Relaxed structures: BaSrTi2O6

In BaSrTi2O6, every Sr atom was replaced by Ca, Sn or Pb. Each began in the structure of BaSrTi2O6, and the atoms and the lattice relaxed within its symmetry.

BaSnTi2O6 (P4/mmm), unstable to distortion according to a learned potential, relaxed in PBEsol (VASP):
{"group": "P4/mmm", "cell": {"a": 3.947, "c": 7.874}, "sites": [["Ba", "1d", 0.5, 0.5, 0.5], ["O", "1a", 0, 0, 0], ["O", "1b", 0, 0, 0.5], ["O", "4i", 0, 0.5, 0.2438], ["Sn", "1c", 0.5, 0.5, 0], ["Ti", "2g", 0, 0, 0.2451]]}
